Relaxed structures: NbTi2Si3C6

One point defect at a time was put into NbTi2Si3C6: Nb-on-Si antisite (site 1 of 3); Si vacancy (site 2 of 3); Nb vacancy. The perfect cell has 48 atoms. Its lattice was held, and the atoms relaxed.

NbTi2Si3C6 (P3m1), relaxed in r2SCAN+SOC:
{"group": "P3m1", "cell": {"a": 3.201, "c": 16.129}, "sites": [["C", "1a", 0, 0, 0.215], ["C", "1a", 0, 0, 0.5449], ["C", "1b", "1/3", "2/3", 0.0354], ["C", "1b", "1/3", "2/3", 0.6992], ["C", "1c", "2/3", "1/3", 0.3685], ["C", "1c", "2/3", "1/3", 0.885], ["Nb", "1b", "1/3", "2/3", 0.8321], ["Si", "1a", 0, 0, 0.3336], ["Si", "1a", 0, 0, 0.662], ["Si", "1c", "2/3", "1/3", 0.0041], ["Ti", "1b", "1/3", "2/3", 0.1684], ["Ti", "1c", "2/3", "1/3", 0.4979]]}

A neutral Nb-on-Si antisite (site 1 of 3) in NbTi2Si3C6 (P3m1), 48-atom cell, relaxed in r2SCAN:
{"group": "P3m1", "cell": {"a": 6.403, "c": 16.126}, "sites": [["C", "1a", 0, 0, 0.4573], ["C", "1a", 0, 0, 0.7915], ["C", "1b", "1/3", "2/3", 0.1162], ["C", "1b", "1/3", "2/3", 0.6314], ["C", "1c", "2/3", "1/3", 0.3001], ["C", "1c", "2/3", "1/3", 0.9653], ["C", "3d", 0.0014, 0.5007, 0.4534], ["C", "3d", 0.1664, 0.3328, 0.3006], ["C", "3d", 0.1671, 0.3343, 0.9659], ["C", "3d", 0.3335, 0.1667, 0.1151], ["C", "3d", 0.3532, 0.1766, 0.6296], ["C", "3d", 0.5003, 0.0007, 0.7853], ["Nb", "1a", 0, 0, 0.6644], ["Nb", "1c", "2/3", "1/3", 0.1672], ["Nb", "3d", 0.166, 0.3321, 0.1678], ["Si", "1a", 0, 0, 0.3374], ["Si", "1b", "1/3", "2/3", 0.9972], ["Si", "3d", 0, 0.5, 0.3366], ["Si", "3d", 0.0014, 0.5007, 0.6682], ["Si", "3d", 0.3335, 0.1668, 0.996], ["Ti", "1b", "1/3", "2/3", 0.5006], ["Ti", "1c", "2/3", "1/3", 0.8325], ["Ti", "3d", 0.1684, 0.3368, 0.8334], ["Ti", "3d", 0.3371, 0.1685, 0.4994]]}

A neutral Nb-on-Si antisite (site 1 of 3) in NbTi2Si3C6 (P3m1), 48-atom cell, relaxed in PBEsol:
{"group": "P3m1", "cell": {"a": 6.373, "c": 16.08}, "sites": [["C", "1a", 0, 0, 0.4578], ["C", "1a", 0, 0, 0.7911], ["C", "1b", "1/3", "2/3", 0.1159], ["C", "1b", "1/3", "2/3", 0.6313], ["C", "1c", "2/3", "1/3", 0.2995], ["C", "1c", "2/3", "1/3", 0.9654], ["C", "3d", 0.0015, 0.5008, 0.4537], ["C", "3d", 0.1663, 0.3326, 0.3004], ["C", "3d", 0.1671, 0.3341, 0.9655], ["C", "3d", 0.3329, 0.1664, 0.115], ["C", "3d", 0.3532, 0.1766, 0.6295], ["C", "3d", 0.5004, 0.0008, 0.7857], ["Nb", "1a", 0, 0, 0.6641], ["Nb", "1c", "2/3", "1/3", 0.1673], ["Nb", "3d", 0.1661, 0.3323, 0.1684], ["Si", "1a", 0, 0, 0.3377], ["Si", "1b", "1/3", "2/3", 0.9964], ["Si", "3d", 0.0023, 0.5011, 0.6681], ["Si", "3d", 0.3333, 0.1667, 0.9952], ["Si", "3d", 0.5001, 0.0001, 0.3365], ["Ti", "1b", "1/3", "2/3", 0.501], ["Ti", "1c", "2/3", "1/3", 0.8332], ["Ti", "3d", 0.1682, 0.3364, 0.8335], ["Ti", "3d", 0.3372, 0.1686, 0.5]]}

A neutral Nb-on-Si antisite (site 1 of 3) in NbTi2Si3C6 (P3m1), 48-atom cell, relaxed in r2SCAN+SOC:
{"group": "P3m1", "cell": {"a": 6.401, "c": 16.129}, "sites": [["C", "1a", 0, 0, 0.4572], ["C", "1a", 0, 0, 0.7916], ["C", "1b", "1/3", "2/3", 0.1161], ["C", "1b", "1/3", "2/3", 0.6314], ["C", "1c", "2/3", "1/3", 0.3001], ["C", "1c", "2/3", "1/3", 0.9652], ["C", "3d", 0.0014, 0.5007, 0.4534], ["C", "3d", 0.1664, 0.3328, 0.3006], ["C", "3d", 0.1671, 0.3343, 0.9658], ["C", "3d", 0.3335, 0.1667, 0.1151], ["C", "3d", 0.3532, 0.1766, 0.6296], ["C", "3d", 0.5003, 0.0007, 0.7853], ["Nb", "1a", 0, 0, 0.6645], ["Nb", "1c", "2/3", "1/3", 0.1673], ["Nb", "3d", 0.166, 0.3321, 0.1679], ["Si", "1a", 0, 0, 0.3374], ["Si", "1b", "1/3", "2/3", 0.9972], ["Si", "3d", 0, 0.5, 0.3366], ["Si", "3d", 0.0014, 0.5007, 0.6682], ["Si", "3d", 0.3335, 0.1668, 0.9961], ["Ti", "1b", "1/3", "2/3", 0.5006], ["Ti", "1c", "2/3", "1/3", 0.8325], ["Ti", "3d", 0.1684, 0.3369, 0.8335], ["Ti", "3d", 0.3371, 0.1685, 0.4995]]}

A neutral Si vacancy (site 2 of 3) in NbTi2Si3C6 (P3m1), 48-atom cell, relaxed in r2SCAN:
{"group": "P3m1", "cell": {"a": 6.403, "c": 16.126}, "sites": [["C", "1a", 0, 0, 0.4687], ["C", "1a", 0, 0, 0.7862], ["C", "1b", "1/3", "2/3", 0.1162], ["C", "1b", "1/3", "2/3", 0.6316], ["C", "1c", "2/3", "1/3", 0.2973], ["C", "1c", "2/3", "1/3", 0.9645], ["C", "3d", 0.0005, 0.5003, 0.7863], ["C", "3d", 0.0029, 0.5014, 0.4514], ["C", "3d", 0.1666, 0.3333, 0.9656], ["C", "3d", 0.184, 0.368, 0.2919], ["C", "3d", 0.3351, 0.1675, 0.6325], ["C", "3d", 0.3367, 0.1683, 0.1158], ["Nb", "1c", "2/3", "1/3", 0.1674], ["Nb", "3d", 0.1668, 0.3336, 0.1722], ["Si", "1a", 0, 0, 0.6637], ["Si", "1b", "1/3", "2/3", 0.999], ["Si", "3d", 0.0021, 0.501, 0.336], ["Si", "3d", 0.3335, 0.1667, 0.9979], ["Si", "3d", 0.5004, 0.0007, 0.6664], ["Ti", "1b", "1/3", "2/3", 0.4999], ["Ti", "1c", "2/3", "1/3", 0.8325], ["Ti", "3d", 0.1662, 0.3324, 0.833], ["Ti", "3d", 0.3316, 0.1658, 0.501]]}

A neutral Si vacancy (site 2 of 3) in NbTi2Si3C6 (P3m1), 48-atom cell, relaxed in PBEsol:
{"group": "P3m1", "cell": {"a": 6.373, "c": 16.08}, "sites": [["C", "1a", 0, 0, 0.4672], ["C", "1a", 0, 0, 0.786], ["C", "1b", "1/3", "2/3", 0.1158], ["C", "1b", "1/3", "2/3", 0.6315], ["C", "1c", "2/3", "1/3", 0.2979], ["C", "1c", "2/3", "1/3", 0.964], ["C", "3d", 0.0006, 0.5003, 0.7862], ["C", "3d", 0.0026, 0.5013, 0.4523], ["C", "3d", 0.1667, 0.3334, 0.9652], ["C", "3d", 0.1833, 0.3665, 0.2925], ["C", "3d", 0.3347, 0.1674, 0.6323], ["C", "3d", 0.3363, 0.1682, 0.1154], ["Nb", "1c", "2/3", "1/3", 0.1677], ["Nb", "3d", 0.1666, 0.3333, 0.1722], ["Si", "1a", 0, 0, 0.6635], ["Si", "1b", "1/3", "2/3", 0.9983], ["Si", "3d", 0.0006, 0.5003, 0.3365], ["Si", "3d", 0.3336, 0.1668, 0.997], ["Si", "3d", 0.5003, 0.0006, 0.6662], ["Ti", "1b", "1/3", "2/3", 0.5008], ["Ti", "1c", "2/3", "1/3", 0.8326], ["Ti", "3d", 0.1662, 0.3324, 0.8332], ["Ti", "3d", 0.3317, 0.1658, 0.5017]]}

A neutral Si vacancy (site 2 of 3) in NbTi2Si3C6 (P3m1), 48-atom cell, relaxed in r2SCAN+SOC:
{"group": "P3m1", "cell": {"a": 6.401, "c": 16.129}, "sites": [["C", "1a", 0, 0, 0.4687], ["C", "1a", 0, 0, 0.7861], ["C", "1b", "1/3", "2/3", 0.1161], ["C", "1b", "1/3", "2/3", 0.6316], ["C", "1c", "2/3", "1/3", 0.2974], ["C", "1c", "2/3", "1/3", 0.9644], ["C", "3d", 0.0005, 0.5003, 0.7863], ["C", "3d", 0.0029, 0.5014, 0.4514], ["C", "3d", 0.1666, 0.3332, 0.9656], ["C", "3d", 0.1841, 0.3682, 0.2919], ["C", "3d", 0.3351, 0.1675, 0.6326], ["C", "3d", 0.3366, 0.1683, 0.1158], ["Nb", "1c", "2/3", "1/3", 0.1674], ["Nb", "3d", 0.1668, 0.3337, 0.1722], ["Si", "1a", 0, 0, 0.6637], ["Si", "1b", "1/3", "2/3", 0.999], ["Si", "3d", 0.0019, 0.501, 0.3361], ["Si", "3d", 0.3335, 0.1667, 0.9978], ["Si", "3d", 0.5004, 0.0007, 0.6665], ["Ti", "1b", "1/3", "2/3", 0.4999], ["Ti", "1c", "2/3", "1/3", 0.8325], ["Ti", "3d", 0.1662, 0.3324, 0.833], ["Ti", "3d", 0.3316, 0.1658, 0.5011]]}

A neutral Nb vacancy in NbTi2Si3C6 (P3m1), 48-atom cell, relaxed in r2SCAN:
{"group": "P3m1", "cell": {"a": 6.403, "c": 16.126}, "sites": [["C", "1a", 0, 0, 0.309], ["C", "1a", 0, 0, 0.9658], ["C", "1b", "1/3", "2/3", 0.4536], ["C", "1b", "1/3", "2/3", 0.7849], ["C", "1c", "2/3", "1/3", 0.1113], ["C", "1c", "2/3", "1/3", 0.6321], ["C", "3d", 0.0006, 0.5003, 0.963], ["C", "3d", 0.0008, 0.5004, 0.2988], ["C", "3d", 0.1666, 0.3332, 0.6314], ["C", "3d", 0.1701, 0.3401, 0.1162], ["C", "3d", 0.3321, 0.166, 0.7857], ["C", "3d", 0.3349, 0.1674, 0.4543], ["Nb", "3d", 0.0019, 0.5009, 0.1652], ["Si", "1b", "1/3", "2/3", 0.3362], ["Si", "1b", "1/3", "2/3", 0.6667], ["Si", "1c", "2/3", "1/3", 0.9946], ["Si", "3d", 0.166, 0.3321, 0.0001], ["Si", "3d", 0.33, 0.165, 0.3355], ["Si", "3d", 0.3333, 0.1667, 0.667], ["Ti", "1a", 0, 0, 0.8344], ["Ti", "1c", "2/3", "1/3", 0.5023], ["Ti", "3d", 0.0006, 0.5003, 0.8328], ["Ti", "3d", 0.1664, 0.3329, 0.5019]]}

A neutral Nb vacancy in NbTi2Si3C6 (P3m1), 48-atom cell, relaxed in PBEsol:
{"group": "P3m1", "cell": {"a": 6.373, "c": 16.08}, "sites": [["C", "1a", 0, 0, 0.3074], ["C", "1a", 0, 0, 0.9657], ["C", "1b", "1/3", "2/3", 0.4537], ["C", "1b", "1/3", "2/3", 0.7851], ["C", "1c", "2/3", "1/3", 0.1117], ["C", "1c", "2/3", "1/3", 0.6318], ["C", "3d", 0.0005, 0.5002, 0.2985], ["C", "3d", 0.001, 0.5005, 0.9634], ["C", "3d", 0.1666, 0.3331, 0.6313], ["C", "3d", 0.1676, 0.3353, 0.1168], ["C", "3d", 0.3322, 0.1661, 0.7859], ["C", "3d", 0.3346, 0.1673, 0.4542], ["Nb", "3d", 0.0021, 0.501, 0.1657], ["Si", "1b", "1/3", "2/3", 0.3358], ["Si", "1b", "1/3", "2/3", 0.6662], ["Si", "1c", "2/3", "1/3", 0.9943], ["Si", "3d", 0.166, 0.3319, 0], ["Si", "3d", 0.3299, 0.165, 0.335], ["Si", "3d", 0.3334, 0.1667, 0.6666], ["Ti", "1a", 0, 0, 0.8348], ["Ti", "1c", "2/3", "1/3", 0.5023], ["Ti", "3d", 0.0006, 0.5003, 0.8333], ["Ti", "3d", 0.1664, 0.3327, 0.5021]]}

A neutral Nb vacancy in NbTi2Si3C6 (P3m1), 48-atom cell, relaxed in r2SCAN+SOC:
{"group": "P3m1", "cell": {"a": 6.401, "c": 16.129}, "sites": [["C", "1a", 0, 0, 0.3089], ["C", "1a", 0, 0, 0.9658], ["C", "1b", "1/3", "2/3", 0.4536], ["C", "1b", "1/3", "2/3", 0.7849], ["C", "1c", "2/3", "1/3", 0.1114], ["C", "1c", "2/3", "1/3", 0.6321], ["C", "3d", 0.0006, 0.5003, 0.963], ["C", "3d", 0.0008, 0.5004, 0.2989], ["C", "3d", 0.1666, 0.3332, 0.6314], ["C", "3d", 0.1701, 0.3401, 0.1161], ["C", "3d", 0.332, 0.166, 0.7857], ["C", "3d", 0.3349, 0.1674, 0.4543], ["Nb", "3d", 0.0019, 0.5009, 0.1653], ["Si", "1b", "1/3", "2/3", 0.3362], ["Si", "1b", "1/3", "2/3", 0.6666], ["Si", "1c", "2/3", "1/3", 0.9946], ["Si", "3d", 0.166, 0.3321, 0], ["Si", "3d", 0.3299, 0.1649, 0.3355], ["Si", "3d", 0.3333, 0.1667, 0.667], ["Ti", "1a", 0, 0, 0.8345], ["Ti", "1c", "2/3", "1/3", 0.5023], ["Ti", "3d", 0.0006, 0.5003, 0.8328], ["Ti", "3d", 0.1664, 0.3328, 0.5019]]}
